Relaxed structures: V3B2

Biaxial strain was applied to V3B2 in the (001) plane. Positive strain is tensile. The atoms and the rest of the lattice relaxed, so that the only stress is the imposed one.

V3B2 (P4/mbm), relaxed in r2SCAN (VASP):
{"group": "P4/mbm", "cell": {"a": 5.706, "c": 3.011}, "sites": [["B", "4g", 0.1107, 0.3893, 0], ["V", "2a", 0, 0, 0], ["V", "4h", 0.1783, 0.6783, 0.5]]}

V3B2 (P4/mbm), relaxed in vdW-DF3-opt2 (Quantum ESPRESSO):
{"group": "P4/mbm", "cell": {"a": 5.696, "c": 2.998}, "sites": [["B", "4g", 0.1107, 0.3893, 0], ["V", "2a", 0, 0, 0], ["V", "4h", 0.1789, 0.6789, 0.5]]}

V3B2 (P4/mbm), -1.6% biaxial strain in the (001) plane, relaxed in r2SCAN (VASP):
{"group": "P4/mbm", "cell": {"a": 5.615, "c": 3.038}, "sites": [["B", "4g", 0.1111, 0.3889, 0], ["V", "2a", 0, 0, 0], ["V", "4h", 0.1781, 0.6781, 0.5]]}

V3B2 (P4/mbm), -1.6% biaxial strain in the (001) plane, relaxed in PBEsol (GPAW):
{"group": "P4/mbm", "cell": {"a": 5.6, "c": 3.021}, "sites": [["B", "4g", 0.1114, 0.3886, 0], ["V", "2a", 0, 0, 0], ["V", "4h", 0.1782, 0.6782, 0.5]]}

V3B2 (P4/mbm), -1.6% biaxial strain in the (001) plane, relaxed in vdW-DF3-opt2 (Quantum ESPRESSO):
{"group": "P4/mbm", "cell": {"a": 5.605, "c": 3.027}, "sites": [["B", "4g", 0.111, 0.389, 0], ["V", "2a", 0, 0, 0], ["V", "4h", 0.1786, 0.6786, 0.5]]}

V3B2 (P4/mbm), -0.8% biaxial strain in the (001) plane, relaxed in r2SCAN (VASP):
{"group": "P4/mbm", "cell": {"a": 5.66, "c": 3.024}, "sites": [["B", "4g", 0.1109, 0.3891, 0], ["V", "2a", 0, 0, 0], ["V", "4h", 0.1782, 0.6782, 0.5]]}

V3B2 (P4/mbm), -0.8% biaxial strain in the (001) plane, relaxed in PBEsol (GPAW):
{"group": "P4/mbm", "cell": {"a": 5.645, "c": 3.007}, "sites": [["B", "4g", 0.1112, 0.3888, 0], ["V", "2a", 0, 0, 0], ["V", "4h", 0.1783, 0.6783, 0.5]]}

V3B2 (P4/mbm), -0.8% biaxial strain in the (001) plane, relaxed in vdW-DF3-opt2 (Quantum ESPRESSO):
{"group": "P4/mbm", "cell": {"a": 5.65, "c": 3.013}, "sites": [["B", "4g", 0.1109, 0.3891, 0], ["V", "2a", 0, 0, 0], ["V", "4h", 0.1787, 0.6787, 0.5]]}

V3B2 (P4/mbm), +0.8% biaxial strain in the (001) plane, relaxed in r2SCAN (VASP):
{"group": "P4/mbm", "cell": {"a": 5.752, "c": 2.996}, "sites": [["B", "4g", 0.1106, 0.3894, 0], ["V", "2a", 0, 0, 0], ["V", "4h", 0.1784, 0.6784, 0.5]]}

V3B2 (P4/mbm), +0.8% biaxial strain in the (001) plane, relaxed in PBEsol (GPAW):
{"group": "P4/mbm", "cell": {"a": 5.736, "c": 2.976}, "sites": [["B", "4g", 0.1109, 0.3891, 0], ["V", "2a", 0, 0, 0], ["V", "4h", 0.1786, 0.6786, 0.5]]}

V3B2 (P4/mbm), +0.8% biaxial strain in the (001) plane, relaxed in vdW-DF3-opt2 (Quantum ESPRESSO):
{"group": "P4/mbm", "cell": {"a": 5.741, "c": 2.983}, "sites": [["B", "4g", 0.1105, 0.3895, 0], ["V", "2a", 0, 0, 0], ["V", "4h", 0.179, 0.679, 0.5]]}

V3B2 (P4/mbm), +1.6% biaxial strain in the (001) plane, relaxed in r2SCAN (VASP):
{"group": "P4/mbm", "cell": {"a": 5.797, "c": 2.98}, "sites": [["B", "4g", 0.1104, 0.3896, 0], ["V", "2a", 0, 0, 0], ["V", "4h", 0.1787, 0.6787, 0.5]]}

V3B2 (P4/mbm), +1.6% biaxial strain in the (001) plane, relaxed in PBEsol (GPAW):
{"group": "P4/mbm", "cell": {"a": 5.782, "c": 2.96}, "sites": [["B", "4g", 0.1107, 0.3893, 0], ["V", "2a", 0, 0, 0], ["V", "4h", 0.1788, 0.6788, 0.5]]}

V3B2 (P4/mbm), +1.6% biaxial strain in the (001) plane, relaxed in vdW-DF3-opt2 (Quantum ESPRESSO):
{"group": "P4/mbm", "cell": {"a": 5.787, "c": 2.968}, "sites": [["B", "4g", 0.1104, 0.3896, 0], ["V", "2a", 0, 0, 0], ["V", "4h", 0.1792, 0.6792, 0.5]]}

V3B2 (P4/mbm), +1.6% biaxial strain in the (001) plane, other dimensions held, relaxed in r2SCAN (VASP):
{"group": "P4/mbm", "cell": {"a": 5.797, "c": 3.011}, "sites": [["B", "4g", 0.1104, 0.3896, 0], ["V", "2a", 0, 0, 0], ["V", "4h", 0.1784, 0.6784, 0.5]]}

V3B2 (P4/mbm), +1.6% biaxial strain in the (001) plane, other dimensions held, relaxed in PBEsol (GPAW):
{"group": "P4/mbm", "cell": {"a": 5.782, "c": 2.991}, "sites": [["B", "4g", 0.1107, 0.3893, 0], ["V", "2a", 0, 0, 0], ["V", "4h", 0.1785, 0.6785, 0.5]]}

V3B2 (P4/mbm), +1.6% biaxial strain in the (001) plane, other dimensions held, relaxed in vdW-DF3-opt2 (Quantum ESPRESSO):
{"group": "P4/mbm", "cell": {"a": 5.787, "c": 2.998}, "sites": [["B", "4g", 0.1104, 0.3896, 0], ["V", "2a", 0, 0, 0], ["V", "4h", 0.179, 0.679, 0.5]]}
